Relaxed structures: Pd2Si

Hydrostatic pressure was applied to Pd2Si. The atoms and the lattice relaxed at each pressure.

Pd2Si (P-62m), at 2.5 GPa, relaxed in PBEsol:
{"group": "P-62m", "cell": {"a": 6.461, "c": 3.41}, "sites": [["Pd", "3f", 0, 0.2654, 0], ["Pd", "3g", 0, 0.6064, 0.5], ["Si", "1b", 0, 0, 0.5], ["Si", "2c", "1/3", "2/3", 0]]}

Pd2Si (P-62m), at 5 GPa, relaxed in PBEsol:
{"group": "P-62m", "cell": {"a": 6.444, "c": 3.39}, "sites": [["Pd", "3f", 0, 0.2655, 0], ["Pd", "3g", 0, 0.6063, 0.5], ["Si", "1b", 0, 0, 0.5], ["Si", "2c", "1/3", "2/3", 0]]}

Pd2Si (P-62m), at 7.5 GPa, relaxed in PBEsol:
{"group": "P-62m", "cell": {"a": 6.428, "c": 3.371}, "sites": [["Pd", "3f", 0, 0.2655, 0], ["Pd", "3g", 0, 0.6063, 0.5], ["Si", "1b", 0, 0, 0.5], ["Si", "2c", "1/3", "2/3", 0]]}
